Crystal record: Sc6Pd3LiAg2 (Immm)

This crystal was derived from Sc2PdAg (Fm-3m) by replacing 33.3% of the Ag by Li in an ordered pattern.

Method
r2SCAN: meta-GGA DFT (our DFT code), gave the structure
HSE06: hybrid DFT (our DFT code), relaxed for itself
PBEsol: plane-wave DFT (our DFT code), relaxed for itself
SevenNet-0: machine-learned potential, relaxed for itself

Computing times, on virtual CPUs of a shared Intel Xeon server
Method | k-points | One run
r2SCAN (our DFT code) | 7×7×7 | 3.1 min on 2 CPUs
PBEsol (our DFT code) | 7×7×7 | 6 min on 2 CPUs
OFR2 (VASP) | 7×7×7 | not given
r2SCAN+D3(BJ)-ATM (our DFT code) | 7×7×7 | 1.8 min on 2 CPUs
HSE06 (our DFT code) | 7×7×7 | 1.7 min on 16 CPUs
HISS (our DFT code) | 7×7×7 | 1.7 min on 16 CPUs
SevenNet-0 | n/a | under 1 s on 1 CPU
One run is the wall time to compute the 12-atom cell from scratch, at fixed geometry with those k-points, plus any analysis of its bands, orbitals and charges, which differs between methods.

HSE06 tends to make a metal's bands too wide and its moments too large, so a GGA is often nearer to measurement. The density of states is a broadened average over interpolated bands, and can be 20% or more from the value at the Fermi level itself.

Structure
data_Sc6Pd3LiAg2
_symmetry_space_group_name_H-M 'Immm'
_symmetry_Int_Tables_number 71
_cell_length_a 4.701
_cell_length_b 6.747
_cell_length_c 14.167
_cell_angle_alpha 90
_cell_angle_beta 90
_cell_angle_gamma 90
loop_
_atom_site_label
_atom_site_fract_x
_atom_site_fract_y
_atom_site_fract_z
Sc1 0.5 0.2485 0
Sc2 0 0.2494 0.1657
Pd1 0 0 0
Pd2 0 0 0.3392
Li1 0 0.5 0
Ag1 0.5 0 0.1715

Properties
Property | r2SCAN | HSE06 | PBEsol | SevenNet-0
Formation energy (eV/atom) | −0.550 | −0.613 | −0.537 | −0.584
Volume per atom (Å³) | 18.72 | 18.86 | 18.22 | 19.10
Bulk modulus (GPa) | n/a | n/a | 97 | 83
Density of states within 0.4 eV of E_F (states/eV per atom) | 0.72 | 0.55 | 0.83 | n/a
Shear modulus (GPa) | n/a | n/a | 35 | 12
Debye temperature from elasticity (K) | n/a | n/a | 303 | 181

It has no band gap in r2SCAN. It has none in HSE06 or HISS either.

Stability
At 0 K, r2SCAN finds no imaginary vibration at the zone centre, though SevenNet-0 finds a vibration that is very soft or unstable.